Relaxed structures: GeTiO3

In GeTiO3, every Ge atom was replaced by Sn or Pb. Each began in the structure of GeTiO3, and the atoms and the lattice relaxed within its symmetry.

GeTiO3 (Amm2), unstable to distortion according to a learned potential, relaxed in r2SCAN (VASP):
{"group": "Amm2", "cell": {"a": 3.769, "b": 5.537, "c": 5.831}, "sites": [["Ge", "2a", 0, 0, 0.908], ["O", "2a", 0, 0, 0.5822], ["O", "4e", 0.5, 0.2376, 0.8105], ["Ti", "2b", 0.5, 0, 0.4958]]}

GeTiO3 (Amm2), unstable to distortion according to a learned potential, relaxed in PBEsol (VASP):
{"group": "Amm2", "cell": {"a": 3.756, "b": 5.502, "c": 5.801}, "sites": [["Ge", "2a", 0, 0, 0.9114], ["O", "2a", 0, 0, 0.5802], ["O", "4e", 0.5, 0.2368, 0.8095], ["Ti", "2b", 0.5, 0, 0.4965]]}

GeTiO3 (Amm2), unstable to distortion according to a learned potential, relaxed in LDA (GPAW):
{"group": "Amm2", "cell": {"a": 3.724, "b": 5.446, "c": 5.714}, "sites": [["Ge", "2a", 0, 0, 0.914], ["O", "2a", 0, 0, 0.5788], ["O", "4e", 0.5, 0.2348, 0.8086], ["Ti", "2b", 0.5, 0, 0.497]]}

SnTiO3 (Amm2), unstable to distortion according to a learned potential, relaxed in LDA (GPAW):
{"group": "Amm2", "cell": {"a": 3.808, "b": 5.54, "c": 5.69}, "sites": [["O", "2a", 0, 0, 0.5631], ["O", "4e", 0.5, 0.239, 0.8018], ["Sn", "2a", 0, 0, 0.9453], ["Ti", "2b", 0.5, 0, 0.495]]}

SnTiO3 (Amm2), unstable to distortion according to a learned potential, relaxed in PBE (CP2K):
{"group": "Amm2", "cell": {"a": 3.848, "b": 5.734, "c": 6.007}, "sites": [["O", "2a", 0, 0, 0.5654], ["O", "4e", 0.5, 0.2467, 0.8064], ["Sn", "2a", 0, 0, 0.9395], ["Ti", "2b", 0.5, 0, 0.4892]]}

PbTiO3 (Amm2), unstable to distortion according to a learned potential, relaxed in LDA (GPAW):
{"group": "Amm2", "cell": {"a": 3.862, "b": 5.527, "c": 5.61}, "sites": [["O", "2a", 0, 0, 0.5479], ["O", "4e", 0.5, 0.2451, 0.7908], ["Pb", "2a", 0, 0, 0.9769], ["Ti", "2b", 0.5, 0, 0.5007]]}

PbTiO3 (Amm2), unstable to distortion according to a learned potential, relaxed in PBE (CP2K):
{"group": "Amm2", "cell": {"a": 3.914, "b": 5.71, "c": 5.868}, "sites": [["O", "2a", 0, 0, 0.5519], ["O", "4e", 0.5, 0.2499, 0.2968], ["Pb", "2a", 0, 0, 0.9684], ["Ti", "2b", 0.5, 0, 0.4933]]}

SnTiO3 (Amm2), held on the lattice of GeTiO3, relaxed in PBEsol (VASP):
{"group": "Amm2", "cell": {"a": 3.756, "b": 5.502, "c": 5.801}, "sites": [["O", "2a", 0, 0, 0.5653], ["O", "4e", 0.5, 0.2407, 0.7995], ["Sn", "2a", 0, 0, 0.9486], ["Ti", "2b", 0.5, 0, 0.4941]]}

SnTiO3 (Amm2), held on the lattice of GeTiO3, relaxed in LDA (GPAW):
{"group": "Amm2", "cell": {"a": 3.724, "b": 5.446, "c": 5.713}, "sites": [["O", "2a", 0, 0, 0.566], ["O", "4e", 0.5, 0.2389, 0.7987], ["Sn", "2a", 0, 0, 0.9489], ["Ti", "2b", 0.5, 0, 0.4947]]}

SnTiO3 (Amm2), held on the lattice of GeTiO3, relaxed in PBE (CP2K):
{"group": "Amm2", "cell": {"a": 3.773, "b": 5.597, "c": 6.011}, "sites": [["O", "2a", 0, 0, 0.567], ["O", "4e", 0.5, 0.2454, 0.8025], ["Sn", "2a", 0, 0, 0.9445], ["Ti", "2b", 0.5, 0, 0.4904]]}
